Hf2ZrC2N (I4mm)

The starting structure is that of HfC (Fm-3m), with 1/3 of the Hf replaced by Zr and 1/3 of the C replaced by N in one ordered arrangement.

We optimised the atoms and lattice with plane-wave PBE in VASP, keeping the symmetry. For comparison we relaxed it with the machine-learned potential PET-MAD-S 1.6.

Computing times, on virtual CPUs of a shared server
Method | k-points | One run
PBE (VASP) | 12×12×12 | 2.3 min on 1 CPU
PET-MAD-S 1.6 | n/a | under 1 s on 1 CPU
One run is the wall time to compute the 6-atom cell from scratch, at fixed geometry with those k-points, plus any analysis of its bands, orbitals and charges, which differs between methods.

The formation energy's elemental references include diamond-cubic C. The plasma energy is the unscreened one, from the bands' slopes on the Fermi surface, which was sampled on a fine grid of its own, and not on the k-mesh. It is not the plasmon's energy, which is shifted by transitions between bands. Among metals that have been measured, Drude fits to optical data mostly come within 10% of such values for simple and noble metals. They are up to about 40% lower for transition metals and their compounds, and lower still for strongly correlated ones. The mean over directions is a root mean square. Spin-orbit coupling can matter with Hf: in tests on metals with 5d elements, it lowered the plasma energy by 5% typically and 17% at most. The product ρλ of resistivity and mean free path follows from the Fermi surface alone, which was sampled on a fine grid of its own, and not on the k-mesh. It assumes one mean free path λ for all electrons, and gives neither ρ nor λ by itself. The smaller it is, the less resistivity a thin film's or wire's surfaces add. As a guide to real films it is rough: among metals that have been measured, fits to resistivity against thickness match it for some, and are larger for most, at times tenfold. The mean over directions is a harmonic one. Spin-orbit coupling can matter with Hf: in tests on W and Pt, it raised ρλ by 10 to 25%.

Property | PBE | PET-MAD-S 1.6
Formation energy (eV/atom) | −1.283 | −1.430
Volume per atom (Å³) | 12.43 | 12.41
Drude plasma energy (mean over directions), in eV | 5.41 | n/a
Resistivity times mean free path, ρλ (mean over directions), in 10⁻¹⁶ Ω m² | 14.0 | n/a

It has no band gap in PBE, and the states at the Fermi level are mainly Hf d and Zr d.

At 0 K, PET-MAD-S 1.6 finds no imaginary vibration in a supercell of 24 atoms.

The crystal is tetragonal (I4mm). Its primitive cell in JSON:
{"lattice_angstrom": [[0.0, -3.2745, 0.0], [-3.2745, 0.0, 0.0], [1.6373, -1.6373, -6.9534]], "species": ["C", "C", "N", "Zr", "Hf", "Hf"], "fractional": [[0.1681, 0.8319, 0.6638], [0.4973, 0.5027, 0.0054], [0.8348, 0.1652, 0.3304], [0.6662, 0.3338, 0.6676], [0.0, 0.0, 0.0001], [0.3336, 0.6664, 0.3327]]}